Relaxed structures: Hf2NiAl3

In Hf2NiAl3, every Ni atom was replaced by Rh, Pd or Ir. Each began in the structure of Hf2NiAl3, and the atoms and the lattice relaxed within its symmetry.

Hf2NiAl3 (R-3m), relaxed in LDA (VASP):
{"group": "R-3m", "cell": {"a": 5.162, "c": 12.095}, "sites": [["Al", "9d", 0, 0.5, 0.5], ["Hf", "6c", 0, 0, 0.3736], ["Ni", "3a", 0, 0, 0]]}

Hf2NiAl3 (R-3m), relaxed in SCAN (VASP):
{"group": "R-3m", "cell": {"a": 5.202, "c": 12.165}, "sites": [["Al", "9d", 0, 0.5, 0.5], ["Hf", "6c", 0, 0, 0.3734], ["Ni", "3a", 0, 0, 0]]}

Hf2NiAl3 (R-3m), relaxed in OFR2 (VASP):
{"group": "R-3m", "cell": {"a": 5.192, "c": 12.227}, "sites": [["Al", "9d", 0, 0.5, 0.5], ["Hf", "6c", 0, 0, 0.3736], ["Ni", "3a", 0, 0, 0]]}

Hf2RhAl3 (R-3m), relaxed in LDA (VASP):
{"group": "R-3m", "cell": {"a": 5.192, "c": 12.389}, "sites": [["Al", "9d", 0, 0.5, 0.5], ["Hf", "6c", 0, 0, 0.3717], ["Rh", "3a", 0, 0, 0]]}

Hf2RhAl3 (R-3m), relaxed in SCAN (VASP):
{"group": "R-3m", "cell": {"a": 5.233, "c": 12.414}, "sites": [["Al", "9d", 0, 0.5, 0.5], ["Hf", "6c", 0, 0, 0.3721], ["Rh", "3a", 0, 0, 0]]}

Hf2RhAl3 (R-3m), relaxed in OFR2 (VASP):
{"group": "R-3m", "cell": {"a": 5.224, "c": 12.486}, "sites": [["Al", "9d", 0, 0.5, 0.5], ["Hf", "6c", 0, 0, 0.3723], ["Rh", "3a", 0, 0, 0]]}

Hf2PdAl3 (R-3m), relaxed in r2SCAN (our DFT code):
{"group": "R-3m", "cell": {"a": 5.291, "c": 12.545}, "sites": [["Al", "9d", 0, 0.5, 0.5], ["Hf", "6c", 0, 0, 0.3745], ["Pd", "3a", 0, 0, 0]]}

Hf2PdAl3 (R-3m), relaxed in PBEsol (our DFT code):
{"group": "R-3m", "cell": {"a": 5.272, "c": 12.472}, "sites": [["Al", "9d", 0, 0.5, 0.5], ["Hf", "6c", 0, 0, 0.3745], ["Pd", "3a", 0, 0, 0]]}

Hf2PdAl3 (R-3m), relaxed in LDA (VASP):
{"group": "R-3m", "cell": {"a": 5.23, "c": 12.37}, "sites": [["Al", "9d", 0, 0.5, 0.5], ["Hf", "6c", 0, 0, 0.3743], ["Pd", "3a", 0, 0, 0]]}

Hf2PdAl3 (R-3m), relaxed in SCAN (VASP):
{"group": "R-3m", "cell": {"a": 5.271, "c": 12.404}, "sites": [["Al", "9d", 0, 0.5, 0.5], ["Hf", "6c", 0, 0, 0.3743], ["Pd", "3a", 0, 0, 0]]}

Hf2PdAl3 (R-3m), relaxed in OFR2 (VASP):
{"group": "R-3m", "cell": {"a": 5.262, "c": 12.479}, "sites": [["Al", "9d", 0, 0.5, 0.5], ["Hf", "6c", 0, 0, 0.3745], ["Pd", "3a", 0, 0, 0]]}

Hf2IrAl3 (R-3m), relaxed in SCAN (VASP):
{"group": "R-3m", "cell": {"a": 5.19, "c": 12.538}, "sites": [["Al", "9d", 0, 0.5, 0.5], ["Hf", "6c", 0, 0, 0.3712], ["Ir", "3a", 0, 0, 0]]}

Hf2PdAl3 (R-3m), held on the lattice of Hf2NiAl3, relaxed in r2SCAN (our DFT code):
{"group": "R-3m", "cell": {"a": 5.215, "c": 12.299}, "sites": [["Al", "9d", 0, 0.5, 0.5], ["Hf", "6c", 0, 0, 0.3744], ["Pd", "3a", 0, 0, 0]]}

Hf2PdAl3 (R-3m), held on the lattice of Hf2NiAl3, relaxed in PBEsol (our DFT code):
{"group": "R-3m", "cell": {"a": 5.2, "c": 12.219}, "sites": [["Al", "9d", 0, 0.5, 0.5], ["Hf", "6c", 0, 0, 0.3746], ["Pd", "3a", 0, 0, 0]]}

Hf2PdAl3 (R-3m), held on the lattice of Hf2NiAl3, relaxed in LDA (VASP):
{"group": "R-3m", "cell": {"a": 5.162, "c": 12.096}, "sites": [["Al", "9d", 0, 0.5, 0.5], ["Hf", "6c", 0, 0, 0.3747], ["Pd", "3a", 0, 0, 0]]}

Hf2PdAl3 (R-3m), held on the lattice of Hf2NiAl3, relaxed in SCAN (VASP):
{"group": "R-3m", "cell": {"a": 5.201, "c": 12.163}, "sites": [["Al", "9d", 0, 0.5, 0.5], ["Hf", "6c", 0, 0, 0.3743], ["Pd", "3a", 0, 0, 0]]}

Hf2PdAl3 (R-3m), held on the lattice of Hf2NiAl3, relaxed in OFR2 (VASP):
{"group": "R-3m", "cell": {"a": 5.192, "c": 12.229}, "sites": [["Al", "9d", 0, 0.5, 0.5], ["Hf", "6c", 0, 0, 0.3744], ["Pd", "3a", 0, 0, 0]]}
